Relaxed structures: SrCaZnN2

In SrCaZnN2, a fraction x of the Sr atoms was replaced by Ba. Every composition used one cell of 10 atoms with 2 of these sites, and the atoms and the lattice relaxed.

SrCaZnN2 (I4mm), relaxed in HSE06 (our DFT code):
{"group": "I4mm", "cell": {"a": 3.728, "c": 12.7}, "sites": [["Ca", "2a", 0, 0, 0.3233], ["N", "2a", 0, 0, 0.5141], ["N", "2a", 0, 0, 0.8018], ["Sr", "2a", 0, 0, 0.9983], ["Zn", "2a", 0, 0, 0.6582]]}

SrCaZnN2 (I4mm), relaxed in PBEsol (our DFT code):
{"group": "I4mm", "cell": {"a": 3.703, "c": 12.53}, "sites": [["Ca", "2a", 0, 0, 0.3218], ["N", "2a", 0, 0, 0.5128], ["N", "2a", 0, 0, 0.8029], ["Sr", "2a", 0, 0, 0], ["Zn", "2a", 0, 0, 0.6581]]}

SrCaZnN2 (I4mm), relaxed in r2SCAN (our DFT code):
{"group": "I4mm", "cell": {"a": 3.733, "c": 12.61}, "sites": [["Ca", "2a", 0, 0, 0.322], ["N", "2a", 0, 0, 0.5135], ["N", "2a", 0, 0, 0.802], ["Sr", "2a", 0, 0, 0.0001], ["Zn", "2a", 0, 0, 0.6581]]}

SrCaZnN2 (I4mm), relaxed in AM05 (VASP):
{"group": "I4mm", "cell": {"a": 3.721, "c": 12.573}, "sites": [["Ca", "2a", 0, 0, 0.322], ["N", "2a", 0, 0, 0.5128], ["N", "2a", 0, 0, 0.8027], ["Sr", "2a", 0, 0, 0.9999], ["Zn", "2a", 0, 0, 0.6581]]}

SrCaZnN2 (I4mm), relaxed in r2SCAN+SOC (our DFT code):
{"group": "I4mm", "cell": {"a": 3.733, "c": 12.61}, "sites": [["Ca", "2a", 0, 0, 0.322], ["N", "2a", 0, 0, 0.5135], ["N", "2a", 0, 0, 0.802], ["Sr", "2a", 0, 0, 0.0001], ["Zn", "2a", 0, 0, 0.6581]]}

SrCaZnN2 (I4mm), relaxed in HISS (our DFT code):
{"group": "I4mm", "cell": {"a": 3.714, "c": 12.683}, "sites": [["Ca", "2a", 0, 0, 0.3236], ["N", "2a", 0, 0, 0.5152], ["N", "2a", 0, 0, 0.8008], ["Sr", "2a", 0, 0, 0.9978], ["Zn", "2a", 0, 0, 0.6582]]}

SrCaZnN2 (started in I4mm), relaxed in LDA (SIESTA):
{"group": "Fmm2", "cell": {"a": 5.147, "b": 5.148, "c": 12.479}, "sites": [["Ca", "4a", 0, 0, 0.6787], ["N", "4a", 0, 0, 0.1966], ["N", "4a", 0, 0, 0.4873], ["Sr", "4a", 0, 0, 0.0001], ["Zn", "4a", 0, 0, 0.3417]]}

BaSrCa2Zn2N4 (Amm2), relaxed in PBEsol (our DFT code):
{"group": "Amm2", "cell": {"a": 5.378, "b": 5.391, "c": 12.554}, "sites": [["Ba", "2a", 0, 0, 0.001], ["Ca", "2a", 0, 0, 0.3214], ["Ca", "2b", 0.5, 0, 0.8231], ["N", "2a", 0, 0, 0.5089], ["N", "2a", 0, 0, 0.7976], ["N", "2b", 0.5, 0, 0.0165], ["N", "2b", 0.5, 0, 0.3063], ["Sr", "2b", 0.5, 0, 0.5011], ["Zn", "2a", 0, 0, 0.6538], ["Zn", "2b", 0.5, 0, 0.1615]]}

BaSrCa2Zn2N4 (Amm2), relaxed in AM05 (VASP):
{"group": "Amm2", "cell": {"a": 5.402, "b": 5.415, "c": 12.595}, "sites": [["Ba", "2a", 0, 0, 0.0009], ["Ca", "2a", 0, 0, 0.3217], ["Ca", "2b", 0.5, 0, 0.8234], ["N", "2a", 0, 0, 0.5091], ["N", "2a", 0, 0, 0.7978], ["N", "2b", 0.5, 0, 0.0162], ["N", "2b", 0.5, 0, 0.306], ["Sr", "2b", 0.5, 0, 0.501], ["Zn", "2a", 0, 0, 0.654], ["Zn", "2b", 0.5, 0, 0.1612]]}

BaSrCa2Zn2N4 (Amm2), relaxed in r2SCAN+SOC (our DFT code):
{"group": "Amm2", "cell": {"a": 5.433, "b": 5.444, "c": 12.628}, "sites": [["Ba", "2a", 0, 0, 0.0021], ["Ca", "2a", 0, 0, 0.3219], ["Ca", "2b", 0.5, 0, 0.8235], ["N", "2a", 0, 0, 0.5094], ["N", "2a", 0, 0, 0.7968], ["N", "2b", 0.5, 0, 0.0165], ["N", "2b", 0.5, 0, 0.3051], ["Sr", "2b", 0.5, 0, 0.501], ["Zn", "2a", 0, 0, 0.6538], ["Zn", "2b", 0.5, 0, 0.1611]]}

BaSrCa2Zn2N4 (Amm2), relaxed in HISS (our DFT code):
{"group": "Amm2", "cell": {"a": 5.402, "b": 5.413, "c": 12.709}, "sites": [["Ba", "2a", 0, 0, 0.9995], ["Ca", "2a", 0, 0, 0.3237], ["Ca", "2b", 0.5, 0, 0.8249], ["N", "2a", 0, 0, 0.5112], ["N", "2a", 0, 0, 0.7955], ["N", "2b", 0.5, 0, 0.0184], ["N", "2b", 0.5, 0, 0.304], ["Sr", "2b", 0.5, 0, 0.4987], ["Zn", "2a", 0, 0, 0.6539], ["Zn", "2b", 0.5, 0, 0.1613]]}

BaSrCa2Zn2N4 (Amm2), relaxed in LDA (SIESTA):
{"group": "Amm2", "cell": {"a": 5.272, "b": 5.294, "c": 12.542}, "sites": [["Ba", "2a", 0, 0, 0.9991], ["Ca", "2a", 0, 0, 0.3197], ["Ca", "2b", 0.5, 0, 0.822], ["N", "2a", 0, 0, 0.5082], ["N", "2a", 0, 0, 0.7966], ["N", "2b", 0.5, 0, 0.0188], ["N", "2b", 0.5, 0, 0.3083], ["Sr", "2b", 0.5, 0, 0.5021], ["Zn", "2a", 0, 0, 0.6529], ["Zn", "2b", 0.5, 0, 0.1634]]}

BaCaZnN2 (I4mm), relaxed in HSE06 (our DFT code):
{"group": "I4mm", "cell": {"a": 3.956, "c": 12.661}, "sites": [["Ba", "2a", 0, 0, 0.0025], ["Ca", "2a", 0, 0, 0.3254], ["N", "2a", 0, 0, 0.5116], ["N", "2a", 0, 0, 0.7999], ["Zn", "2a", 0, 0, 0.6563]]}

BaCaZnN2 (I4mm), relaxed in PBEsol (our DFT code):
{"group": "I4mm", "cell": {"a": 3.924, "c": 12.483}, "sites": [["Ba", "2a", 0, 0, 0.0044], ["Ca", "2a", 0, 0, 0.3236], ["N", "2a", 0, 0, 0.5102], ["N", "2a", 0, 0, 0.8011], ["Zn", "2a", 0, 0, 0.6563]]}

BaCaZnN2 (I4mm), relaxed in r2SCAN (our DFT code):
{"group": "I4mm", "cell": {"a": 3.967, "c": 12.564}, "sites": [["Ba", "2a", 0, 0, 0.0049], ["Ca", "2a", 0, 0, 0.3242], ["N", "2a", 0, 0, 0.5105], ["N", "2a", 0, 0, 0.7999], ["Zn", "2a", 0, 0, 0.656]]}

BaCaZnN2 (I4mm), relaxed in AM05 (VASP):
{"group": "I4mm", "cell": {"a": 3.94, "c": 12.521}, "sites": [["Ba", "2a", 0, 0, 0.9959], ["Ca", "2a", 0, 0, 0.6761], ["N", "2a", 0, 0, 0.1989], ["N", "2a", 0, 0, 0.4898], ["Zn", "2a", 0, 0, 0.3437]]}

BaCaZnN2 (I4mm), relaxed in r2SCAN+SOC (our DFT code):
{"group": "I4mm", "cell": {"a": 3.966, "c": 12.564}, "sites": [["Ba", "2a", 0, 0, 0.0049], ["Ca", "2a", 0, 0, 0.3241], ["N", "2a", 0, 0, 0.5106], ["N", "2a", 0, 0, 0.7999], ["Zn", "2a", 0, 0, 0.6561]]}

BaCaZnN2 (I4mm), relaxed in HISS (our DFT code):
{"group": "I4mm", "cell": {"a": 3.941, "c": 12.654}, "sites": [["Ba", "2a", 0, 0, 0.0021], ["Ca", "2a", 0, 0, 0.3257], ["N", "2a", 0, 0, 0.5127], ["N", "2a", 0, 0, 0.7988], ["Zn", "2a", 0, 0, 0.6563]]}
